Relaxed structures: Ti

In pure Ti, a fraction x of the Ti atoms was replaced by Ag. Every composition used one cell of 8 atoms, and the atoms and the lattice relaxed.

Ti (P63/mmc), relaxed in SCAN+rVV10 (VASP):
{"group": "P6_3/mmc", "cell": {"a": 2.913, "c": 4.649}, "sites": [["Ti", "2d", "1/3", "2/3", 0.75]]}

Ti (P63/mmc), relaxed in HSE12 (our DFT code):
{"group": "P6_3/mmc", "cell": {"a": 2.923, "c": 4.628}, "sites": [["Ti", "2c", "1/3", "2/3", 0.25]]}

Ti3Ag (P63/mmc), relaxed in r2SCAN (our DFT code):
{"group": "P6_3/mmc", "cell": {"a": 5.689, "c": 4.864}, "sites": [["Ag", "2d", "1/3", "2/3", 0.75], ["Ti", "6h", 0.168, 0.3361, 0.25]]}

Ti3Ag (P63/mmc), relaxed in SCAN+rVV10 (VASP):
{"group": "P6_3/mmc", "cell": {"a": 5.651, "c": 4.837}, "sites": [["Ag", "2c", "1/3", "2/3", 0.25], ["Ti", "6h", 0.1689, 0.3377, 0.75]]}

Ti3Ag (P63/mmc), relaxed in HSE06 (our DFT code):
{"group": "P6_3/mmc", "cell": {"a": 5.68, "c": 4.876}, "sites": [["Ag", "2d", "1/3", "2/3", 0.75], ["Ti", "6h", 0.1689, 0.3378, 0.25]]}

Ti3Ag5 (Amm2), spin-polarized, relaxed in PBEsol (our DFT code):
{"group": "Amm2", "cell": {"a": 4.652, "b": 5.604, "c": 10.152}, "sites": [["Ag", "2b", 0.5, 0, 0.3314], ["Ag", "4d", 0, 0.2466, 0.9182], ["Ag", "4e", 0.5, 0.25, 0.5816], ["Ti", "2a", 0, 0, 0.1726], ["Ti", "2a", 0, 0, 0.6629], ["Ti", "2b", 0.5, 0, 0.8334]]}

Ti3Ag5 (Amm2), spin-polarized, relaxed in optB88-vdW (VASP):
{"group": "Amm2", "cell": {"a": 4.712, "b": 5.692, "c": 10.297}, "sites": [["Ag", "2a", 0, 0, 0.831], ["Ag", "4d", 0, 0.2495, 0.5819], ["Ag", "4e", 0.5, 0.2462, 0.4181], ["Ti", "2a", 0, 0, 0.3318], ["Ti", "2b", 0.5, 0, 0.1641], ["Ti", "2b", 0.5, 0, 0.6732]]}

Ti3Ag5 (Amm2), spin-polarized, relaxed in SCAN+rVV10 (VASP):
{"group": "Amm2", "cell": {"a": 4.65, "b": 5.651, "c": 10.185}, "sites": [["Ag", "2a", 0, 0, 0.8312], ["Ag", "4d", 0, 0.2495, 0.581], ["Ag", "4e", 0.5, 0.2469, 0.4189], ["Ti", "2a", 0, 0, 0.3309], ["Ti", "2b", 0.5, 0, 0.1635], ["Ti", "2b", 0.5, 0, 0.6746]]}

Ti3Ag5 (Amm2), spin-polarized, relaxed in HSE06 (our DFT code):
{"group": "Amm2", "cell": {"a": 4.702, "b": 5.706, "c": 10.39}, "sites": [["Ag", "2a", 0, 0, 0.8294], ["Ag", "4d", 0, 0.2497, 0.5796], ["Ag", "4e", 0.5, 0.2466, 0.4206], ["Ti", "2a", 0, 0, 0.3281], ["Ti", "2b", 0.5, 0, 0.1653], ["Ti", "2b", 0.5, 0, 0.6768]]}

Ti3Ag5 (Amm2), spin-polarized, relaxed in HSE12 (our DFT code) (doubtful):
{"group": "Amm2", "cell": {"a": 4.684, "b": 5.756, "c": 10.483}, "sites": [["Ag", "2a", 0, 0, 0.8311], ["Ag", "4d", 0, 0.2495, 0.0801], ["Ag", "4e", 0.5, 0.2449, 0.4203], ["Ti", "2a", 0, 0, 0.327], ["Ti", "2b", 0.5, 0, 0.1623], ["Ti", "2b", 0.5, 0, 0.6789]]}

Ti3Ag5 (Amm2), spin-polarized, relaxed in WC (SIESTA):
{"group": "Amm2", "cell": {"a": 4.659, "b": 5.629, "c": 10.138}, "sites": [["Ag", "2b", 0.5, 0, 0.3317], ["Ag", "4d", 0, 0.2464, 0.918], ["Ag", "4e", 0.5, 0.2499, 0.0819], ["Ti", "2a", 0, 0, 0.1726], ["Ti", "2a", 0, 0, 0.6629], ["Ti", "2b", 0.5, 0, 0.8331]]}

TiAg3 (P63/mmc), spin-polarized, relaxed in SCAN+rVV10 (VASP):
{"group": "P6_3/mmc", "cell": {"a": 5.786, "c": 4.655}, "sites": [["Ag", "6h", 0.1668, 0.3336, 0.25], ["Ti", "2d", "1/3", "2/3", 0.75]]}

TiAg3 (P63/mmc), spin-polarized, relaxed in HSE06 (our DFT code) (doubtful):
{"group": "P6_3/mmc", "cell": {"a": 5.861, "c": 4.77}, "sites": [["Ag", "6h", 0.1664, 0.3328, 0.25], ["Ti", "2d", "1/3", "2/3", 0.75]]}

Ag (P63/mmc), relaxed in SCAN+rVV10 (VASP):
{"group": "P6_3/mmc", "cell": {"a": 2.88, "c": 4.704}, "sites": [["Ag", "2d", "1/3", "2/3", 0.75]]}

Ag (P63/mmc), relaxed in HSE12 (our DFT code):
{"group": "P6_3/mmc", "cell": {"a": 2.95, "c": 4.726}, "sites": [["Ag", "2c", "1/3", "2/3", 0.25]]}
